Relaxed structures: Cu2HgSnTe4

In Cu2HgSnTe4, one Hg atom in 4 was replaced by P or Mo. All runs used one cell of 32 atoms, in which the atoms and the lattice relaxed.

P substituting for Hg in Cu2HgSnTe4 (I-42m), 1 in 4, relaxed in r2SCAN:
{"group": "I-4m2", "cell": {"a": 8.883, "c": 24.52}, "sites": [["Cu", "16j", 0.2467, 0.2477, 0.8755], ["Hg", "2b", 0, 0, 0.5], ["Hg", "2c", 0, 0.5, 0.25], ["Hg", "2d", 0, 0.5, 0.75], ["P", "2a", 0, 0, 0], ["Sn", "4e", 0, 0, 0.2534], ["Sn", "4f", 0, 0.5, 0.5005], ["Te", "8i", 0, 0.244, 0.069], ["Te", "8i", 0, 0.2448, 0.8199], ["Te", "8i", 0, 0.2525, 0.5719], ["Te", "8i", 0, 0.2535, 0.324]]}

P substituting for Hg in Cu2HgSnTe4 (I-42m), 1 in 4, relaxed in PBEsol:
{"group": "I-4m2", "cell": {"a": 8.79, "c": 24.36}, "sites": [["Cu", "16j", 0.2464, 0.2484, 0.8754], ["Hg", "2b", 0, 0, 0.5], ["Hg", "2c", 0, 0.5, 0.25], ["Hg", "2d", 0, 0.5, 0.75], ["P", "2a", 0, 0, 0], ["Sn", "4e", 0, 0, 0.2538], ["Sn", "4f", 0, 0.5, 0.5002], ["Te", "8i", 0, 0.2415, 0.0702], ["Te", "8i", 0, 0.2463, 0.8204], ["Te", "8i", 0, 0.2509, 0.5724], ["Te", "8i", 0, 0.256, 0.3248]]}

P substituting for Hg in Cu2HgSnTe4 (I-42m), 1 in 4, relaxed in r2SCAN+D3(BJ)-ATM:
{"group": "I-4m2", "cell": {"a": 8.841, "c": 24.385}, "sites": [["Cu", "16j", 0.2465, 0.2476, 0.8755], ["Hg", "2b", 0, 0, 0.5], ["Hg", "2c", 0, 0.5, 0.25], ["Hg", "2d", 0, 0.5, 0.75], ["P", "2a", 0, 0, 0], ["Sn", "4e", 0, 0, 0.2536], ["Sn", "4f", 0, 0.5, 0.5004], ["Te", "8i", 0, 0.2437, 0.069], ["Te", "8i", 0, 0.2449, 0.8199], ["Te", "8i", 0, 0.2524, 0.5719], ["Te", "8i", 0, 0.2538, 0.3241]]}

Mo substituting for Hg in Cu2HgSnTe4 (I-42m), 1 in 4, spin-polarized, relaxed in r2SCAN:
{"group": "I-4m2", "cell": {"a": 8.853, "c": 24.592}, "sites": [["Cu", "16j", 0.2452, 0.2489, 0.8753], ["Hg", "2b", 0, 0, 0.5], ["Hg", "2c", 0, 0.5, 0.25], ["Hg", "2d", 0, 0.5, 0.75], ["Mo", "2a", 0, 0, 0], ["Sn", "4e", 0, 0, 0.2544], ["Sn", "4f", 0, 0.5, 0.0016], ["Te", "8i", 0, 0.2279, 0.068], ["Te", "8i", 0, 0.2452, 0.819], ["Te", "8i", 0, 0.2544, 0.5716], ["Te", "8i", 0, 0.2548, 0.3246]]}

Mo substituting for Hg in Cu2HgSnTe4 (I-42m), 1 in 4, spin-polarized, relaxed in PBEsol:
{"group": "I-4m2", "cell": {"a": 8.778, "c": 24.342}, "sites": [["Cu", "16j", 0.2452, 0.2488, 0.8754], ["Hg", "2b", 0, 0, 0.5], ["Hg", "2c", 0, 0.5, 0.25], ["Hg", "2d", 0, 0.5, 0.75], ["Mo", "2a", 0, 0, 0], ["Sn", "4e", 0, 0, 0.2545], ["Sn", "4f", 0, 0.5, 0.002], ["Te", "8i", 0, 0.2257, 0.0686], ["Te", "8i", 0, 0.2468, 0.8197], ["Te", "8i", 0, 0.253, 0.572], ["Te", "8i", 0, 0.2568, 0.3254]]}

Mo substituting for Hg in Cu2HgSnTe4 (I-42m), 1 in 4, spin-polarized, relaxed in r2SCAN+D3(BJ)-ATM:
{"group": "I-4m2", "cell": {"a": 8.81, "c": 24.47}, "sites": [["Cu", "16j", 0.2452, 0.2488, 0.8754], ["Hg", "2b", 0, 0, 0.5], ["Hg", "2c", 0, 0.5, 0.25], ["Hg", "2d", 0, 0.5, 0.75], ["Mo", "2a", 0, 0, 0], ["Sn", "4e", 0, 0, 0.2545], ["Sn", "4f", 0, 0.5, 0.0018], ["Te", "8i", 0, 0.2283, 0.0682], ["Te", "8i", 0, 0.2453, 0.819], ["Te", "8i", 0, 0.2543, 0.5716], ["Te", "8i", 0, 0.2551, 0.3246]]}
